Relaxed structures: YSi2

In YSi2, one Si atom in 16 was replaced by Pd or Pt. All runs used one cell of 24 atoms, in which the atoms and the lattice relaxed.

Pd substituting for Si in YSi2 (P6/mmm), 1 in 16, relaxed in r2SCAN (our DFT code) (doubtful: the k-mesh, or the interpolation on it, may be too coarse):
{"group": "P-6m2", "cell": {"a": 8.141, "c": 7.975}, "sites": [["Pd", "1f", "2/3", "1/3", 0.5], ["Si", "1a", 0, 0, 0], ["Si", "1b", 0, 0, 0.5], ["Si", "1e", "2/3", "1/3", 0], ["Si", "3j", 0.003, 0.5015, 0], ["Si", "3j", 0.1654, 0.3309, 0], ["Si", "3k", 0.1675, 0.3349, 0.5], ["Si", "3k", 0.5005, 0.0009, 0.5], ["Y", "2h", "1/3", "2/3", 0.2486], ["Y", "6n", 0.3285, 0.1643, 0.2456]]}

Pd substituting for Si in YSi2 (P6/mmm), 1 in 16, relaxed in PBEsol (our DFT code) (doubtful: the k-mesh, or the interpolation on it, may be too coarse):
{"group": "P-6m2", "cell": {"a": 8.115, "c": 7.804}, "sites": [["Pd", "1f", "2/3", "1/3", 0.5], ["Si", "1a", 0, 0, 0], ["Si", "1b", 0, 0, 0.5], ["Si", "1e", "2/3", "1/3", 0], ["Si", "3j", 0.0026, 0.5013, 0], ["Si", "3j", 0.1655, 0.331, 0], ["Si", "3k", 0.1676, 0.3352, 0.5], ["Si", "3k", 0.5009, 0.0018, 0.5], ["Y", "2h", "1/3", "2/3", 0.2491], ["Y", "6n", 0.3279, 0.1639, 0.2462]]}

Pd substituting for Si in YSi2 (P6/mmm), 1 in 16, relaxed in BEEF-vdW (VASP) (doubtful: the k-mesh, or the interpolation on it, may be too coarse):
{"group": "P-6m2", "cell": {"a": 8.168, "c": 7.889}, "sites": [["Pd", "1f", "2/3", "1/3", 0.5], ["Si", "1a", 0, 0, 0], ["Si", "1b", 0, 0, 0.5], ["Si", "1e", "2/3", "1/3", 0], ["Si", "3j", 0.0029, 0.5015, 0], ["Si", "3j", 0.1655, 0.3309, 0], ["Si", "3k", 0.001, 0.5005, 0.5], ["Si", "3k", 0.1673, 0.3346, 0.5], ["Y", "2h", "1/3", "2/3", 0.2489], ["Y", "6n", 0.3275, 0.1637, 0.246]]}

Pd substituting for Si in YSi2 (P6/mmm), 1 in 16, relaxed in r2SCAN+SOC (our DFT code) (doubtful: the k-mesh, or the interpolation on it, may be too coarse):
{"group": "P-6m2", "cell": {"a": 8.14, "c": 7.973}, "sites": [["Pd", "1a", 0, 0, 0], ["Si", "1b", 0, 0, 0.5], ["Si", "1e", "2/3", "1/3", 0], ["Si", "1f", "2/3", "1/3", 0.5], ["Si", "3j", 0.0017, 0.5009, 0], ["Si", "3j", 0.1662, 0.3324, 0], ["Si", "3k", 0.1681, 0.3362, 0.5], ["Si", "3k", 0.5012, 0.0024, 0.5], ["Y", "2h", "1/3", "2/3", 0.2513], ["Y", "6n", 0.3382, 0.1691, 0.2544]]}

Pd substituting for Si in YSi2 (P6/mmm), 1 in 16, relaxed in HSE06 (our DFT code) (doubtful: the k-mesh, or the interpolation on it, may be too coarse):
{"group": "P-6m2", "cell": {"a": 8.134, "c": 7.926}, "sites": [["Pd", "1f", "2/3", "1/3", 0.5], ["Si", "1a", 0, 0, 0], ["Si", "1b", 0, 0, 0.5], ["Si", "1e", "2/3", "1/3", 0], ["Si", "3j", 0.0035, 0.5017, 0], ["Si", "3j", 0.1652, 0.3304, 0], ["Si", "3k", 0.1675, 0.335, 0.5], ["Si", "3k", 0.5005, 0.001, 0.5], ["Y", "2h", "1/3", "2/3", 0.249], ["Y", "6n", 0.3281, 0.1641, 0.2461]]}

Pd substituting for Si in YSi2 (P6/mmm), 1 in 16, relaxed in HISS (our DFT code) (doubtful: the k-mesh, or the interpolation on it, may be too coarse):
{"group": "P-6m2", "cell": {"a": 8.097, "c": 7.939}, "sites": [["Pd", "1d", "1/3", "2/3", 0.5], ["Si", "1a", 0, 0, 0], ["Si", "1b", 0, 0, 0.5], ["Si", "1c", "1/3", "2/3", 0], ["Si", "3j", 0.3304, 0.1652, 0], ["Si", "3j", 0.5018, 0.0035, 0], ["Si", "3k", 0.0006, 0.5003, 0.5], ["Si", "3k", 0.3355, 0.1677, 0.5], ["Y", "2i", "2/3", "1/3", 0.2491], ["Y", "6n", 0.1641, 0.3281, 0.2461]]}

Pt substituting for Si in YSi2 (P6/mmm), 1 in 16, relaxed in r2SCAN (our DFT code) (doubtful: the k-mesh, or the interpolation on it, may be too coarse):
{"group": "P-6m2", "cell": {"a": 8.134, "c": 7.991}, "sites": [["Pt", "1a", 0, 0, 0], ["Si", "1b", 0, 0, 0.5], ["Si", "1e", "2/3", "1/3", 0], ["Si", "1f", "2/3", "1/3", 0.5], ["Si", "3j", 0.0014, 0.5007, 0], ["Si", "3j", 0.1664, 0.3327, 0], ["Si", "3k", 0.1679, 0.3358, 0.5], ["Si", "3k", 0.5013, 0.0027, 0.5], ["Y", "2h", "1/3", "2/3", 0.2519], ["Y", "6n", 0.3373, 0.1687, 0.2545]]}

Pt substituting for Si in YSi2 (P6/mmm), 1 in 16, relaxed in PBEsol (our DFT code) (doubtful: the k-mesh, or the interpolation on it, may be too coarse):
{"group": "P-6m2", "cell": {"a": 8.11, "c": 7.821}, "sites": [["Pt", "1d", "1/3", "2/3", 0.5], ["Si", "1a", 0, 0, 0], ["Si", "1b", 0, 0, 0.5], ["Si", "1c", "1/3", "2/3", 0], ["Si", "3j", 0.3307, 0.1654, 0], ["Si", "3j", 0.5011, 0.0023, 0], ["Si", "3k", 0.001, 0.5005, 0.5], ["Si", "3k", 0.3348, 0.1674, 0.5], ["Y", "2i", "2/3", "1/3", 0.2485], ["Y", "6n", 0.1642, 0.3285, 0.2461]]}

Pt substituting for Si in YSi2 (P6/mmm), 1 in 16, relaxed in BEEF-vdW (VASP) (doubtful: the k-mesh, or the interpolation on it, may be too coarse):
{"group": "P-6m2", "cell": {"a": 8.159, "c": 7.909}, "sites": [["Pt", "1f", "2/3", "1/3", 0.5], ["Si", "1a", 0, 0, 0], ["Si", "1b", 0, 0, 0.5], ["Si", "1e", "2/3", "1/3", 0], ["Si", "3j", 0.0025, 0.5012, 0], ["Si", "3j", 0.1653, 0.3307, 0], ["Si", "3k", 0.0012, 0.5006, 0.5], ["Si", "3k", 0.1671, 0.3343, 0.5], ["Y", "2h", "1/3", "2/3", 0.2485], ["Y", "6n", 0.328, 0.164, 0.2458]]}

Pt substituting for Si in YSi2 (P6/mmm), 1 in 16, relaxed in r2SCAN+SOC (our DFT code) (doubtful: the k-mesh, or the interpolation on it, may be too coarse):
{"group": "P-6m2", "cell": {"a": 8.131, "c": 7.993}, "sites": [["Pt", "1f", "2/3", "1/3", 0.5], ["Si", "1a", 0, 0, 0], ["Si", "1b", 0, 0, 0.5], ["Si", "1e", "2/3", "1/3", 0], ["Si", "3j", 0.0024, 0.5012, 0], ["Si", "3j", 0.1653, 0.3306, 0], ["Si", "3k", 0.1674, 0.3348, 0.5], ["Si", "3k", 0.5004, 0.0009, 0.5], ["Y", "2h", "1/3", "2/3", 0.2481], ["Y", "6n", 0.3295, 0.1648, 0.2456]]}

Pt substituting for Si in YSi2 (P6/mmm), 1 in 16, relaxed in HSE06 (our DFT code) (doubtful: the k-mesh, or the interpolation on it, may be too coarse):
{"group": "P-6m2", "cell": {"a": 8.127, "c": 7.944}, "sites": [["Pt", "1b", 0, 0, 0.5], ["Si", "1a", 0, 0, 0], ["Si", "1e", "2/3", "1/3", 0], ["Si", "1f", "2/3", "1/3", 0.5], ["Si", "3j", 0.1682, 0.3363, 0], ["Si", "3j", 0.5016, 0.0032, 0], ["Si", "3k", 0.0014, 0.5007, 0.5], ["Si", "3k", 0.1663, 0.3326, 0.5], ["Y", "2h", "1/3", "2/3", 0.2485], ["Y", "6n", 0.3377, 0.1689, 0.2461]]}

Pt substituting for Si in YSi2 (P6/mmm), 1 in 16, relaxed in HISS (our DFT code) (doubtful: the k-mesh, or the interpolation on it, may be too coarse):
{"group": "P-6m2", "cell": {"a": 8.088, "c": 7.959}, "sites": [["Pt", "1a", 0, 0, 0], ["Si", "1b", 0, 0, 0.5], ["Si", "1e", "2/3", "1/3", 0], ["Si", "1f", "2/3", "1/3", 0.5], ["Si", "3j", 0.0019, 0.501, 0], ["Si", "3j", 0.1663, 0.3327, 0], ["Si", "3k", 0.1682, 0.3363, 0.5], ["Si", "3k", 0.5016, 0.0032, 0.5], ["Y", "2h", "1/3", "2/3", 0.2515], ["Y", "6n", 0.3376, 0.1688, 0.2539]]}
